Relaxed structures: K2MgSiS4

In K2MgSiS4, every K atom was replaced by Rb, Cs or Tl. Each began in the structure of K2MgSiS4, and the atoms and the lattice relaxed within its symmetry.

K2MgSiS4 (I-42m), relaxed in HSE06 (our DFT code):
{"group": "I-42m", "cell": {"a": 7.763, "c": 6.328}, "sites": [["K", "4c", 0, 0.5, 0], ["Mg", "2a", 0, 0, 0], ["S", "8i", 0.1527, 0.1527, 0.7116], ["Si", "2b", 0, 0, 0.5]]}

K2MgSiS4 (I-42m), relaxed in AM05 (VASP):
{"group": "I-42m", "cell": {"a": 7.726, "c": 6.326}, "sites": [["K", "4c", 0, 0.5, 0], ["Mg", "2a", 0, 0, 0], ["S", "8i", 0.1542, 0.1542, 0.7118], ["Si", "2b", 0, 0, 0.5]]}

K2MgSiS4 (I-42m), relaxed in r2SCAN+D3(BJ)-ATM+SOC (our DFT code):
{"group": "I-42m", "cell": {"a": 7.645, "c": 6.277}, "sites": [["K", "4c", 0, 0.5, 0], ["Mg", "2a", 0, 0, 0], ["S", "8i", 0.1556, 0.1556, 0.7127], ["Si", "2b", 0, 0, 0.5]]}

K2MgSiS4 (I-42m), relaxed in vdW-DF-C09 (SIESTA):
{"group": "I-42m", "cell": {"a": 7.536, "c": 6.334}, "sites": [["K", "4c", 0, 0.5, 0], ["Mg", "2a", 0, 0, 0], ["S", "8i", 0.1609, 0.1609, 0.714], ["Si", "2b", 0, 0, 0.5]]}

Rb2MgSiS4 (I-42m), relaxed in PBEsol (our DFT code):
{"group": "I-42m", "cell": {"a": 7.873, "c": 6.373}, "sites": [["Mg", "2a", 0, 0, 0], ["Rb", "4c", 0, 0.5, 0], ["S", "8i", 0.1508, 0.1508, 0.7124], ["Si", "2b", 0, 0, 0.5]]}

Rb2MgSiS4 (I-42m), relaxed in r2SCAN (our DFT code):
{"group": "I-42m", "cell": {"a": 7.995, "c": 6.393}, "sites": [["Mg", "2a", 0, 0, 0], ["Rb", "4c", 0, 0.5, 0], ["S", "8i", 0.148, 0.148, 0.712], ["Si", "2b", 0, 0, 0.5]]}

Rb2MgSiS4 (I-42m), relaxed in r2SCAN+D3(BJ)-ATM+SOC (our DFT code):
{"group": "I-42m", "cell": {"a": 7.925, "c": 6.363}, "sites": [["Mg", "2a", 0, 0, 0], ["Rb", "4c", 0, 0.5, 0], ["S", "8i", 0.1493, 0.1493, 0.7126], ["Si", "2b", 0, 0, 0.5]]}

Cs2MgSiS4 (I-42m), relaxed in PBEsol (our DFT code):
{"group": "I-42m", "cell": {"a": 8.168, "c": 6.559}, "sites": [["Cs", "4c", 0, 0.5, 0], ["Mg", "2a", 0, 0, 0], ["S", "8i", 0.1436, 0.1436, 0.7115], ["Si", "2b", 0, 0, 0.5]]}

Cs2MgSiS4 (I-42m), relaxed in r2SCAN (our DFT code):
{"group": "I-42m", "cell": {"a": 8.324, "c": 6.603}, "sites": [["Cs", "4c", 0, 0.5, 0], ["Mg", "2a", 0, 0, 0], ["S", "8i", 0.1404, 0.1404, 0.7109], ["Si", "2b", 0, 0, 0.5]]}

Cs2MgSiS4 (I-42m), relaxed in r2SCAN+D3(BJ)-ATM+SOC (our DFT code):
{"group": "I-42m", "cell": {"a": 8.252, "c": 6.577}, "sites": [["Cs", "4c", 0, 0.5, 0], ["Mg", "2a", 0, 0, 0], ["S", "8i", 0.1416, 0.1416, 0.7114], ["Si", "2b", 0, 0, 0.5]]}

Tl2MgSiS4 (I-42m), unstable to distortion according to a learned potential, relaxed in AM05 (VASP):
{"group": "I-42m", "cell": {"a": 7.771, "c": 6.277}, "sites": [["Mg", "2a", 0, 0, 0], ["S", "8i", 0.154, 0.154, 0.7108], ["Si", "2b", 0, 0, 0.5], ["Tl", "4c", 0, 0.5, 0]]}

Tl2MgSiS4 (I-42m), unstable to distortion according to a learned potential, relaxed in r2SCAN+D3(BJ)-ATM+SOC (our DFT code):
{"group": "I-42m", "cell": {"a": 7.773, "c": 6.253}, "sites": [["Mg", "2a", 0, 0, 0], ["S", "8i", 0.1536, 0.1536, 0.7114], ["Si", "2b", 0, 0, 0.5], ["Tl", "4c", 0, 0.5, 0]]}

Tl2MgSiS4 (I-42m), unstable to distortion according to a learned potential, relaxed in vdW-DF-C09 (SIESTA):
{"group": "I-42m", "cell": {"a": 7.673, "c": 6.328}, "sites": [["Mg", "2a", 0, 0, 0], ["S", "8i", 0.1587, 0.1587, 0.7124], ["Si", "2b", 0, 0, 0.5], ["Tl", "4c", 0, 0.5, 0]]}

Tl2MgSiS4 (I-42m), held on the lattice of K2MgSiS4, relaxed in HSE06 (our DFT code):
{"group": "I-42m", "cell": {"a": 7.764, "c": 6.329}, "sites": [["Mg", "2a", 0, 0, 0], ["S", "8i", 0.1525, 0.1525, 0.7109], ["Si", "2b", 0, 0, 0.5], ["Tl", "4c", 0, 0.5, 0]]}

Tl2MgSiS4 (I-42m), held on the lattice of K2MgSiS4, relaxed in PBEsol (our DFT code):
{"group": "I-42m", "cell": {"a": 7.61, "c": 6.296}, "sites": [["Mg", "2a", 0, 0, 0], ["S", "8i", 0.157, 0.157, 0.7113], ["Si", "2b", 0, 0, 0.5], ["Tl", "4c", 0, 0.5, 0]]}

Tl2MgSiS4 (I-42m), held on the lattice of K2MgSiS4, relaxed in r2SCAN (our DFT code):
{"group": "I-42m", "cell": {"a": 7.717, "c": 6.309}, "sites": [["Mg", "2a", 0, 0, 0], ["S", "8i", 0.1539, 0.1539, 0.7114], ["Si", "2b", 0, 0, 0.5], ["Tl", "4c", 0, 0.5, 0]]}

Tl2MgSiS4 (I-42m), held on the lattice of K2MgSiS4, relaxed in r2SCAN+D3(BJ)-ATM+SOC (our DFT code):
{"group": "I-42m", "cell": {"a": 7.645, "c": 6.277}, "sites": [["Mg", "2a", 0, 0, 0], ["S", "8i", 0.1554, 0.1554, 0.7118], ["Si", "2b", 0, 0, 0.5], ["Tl", "4c", 0, 0.5, 0]]}
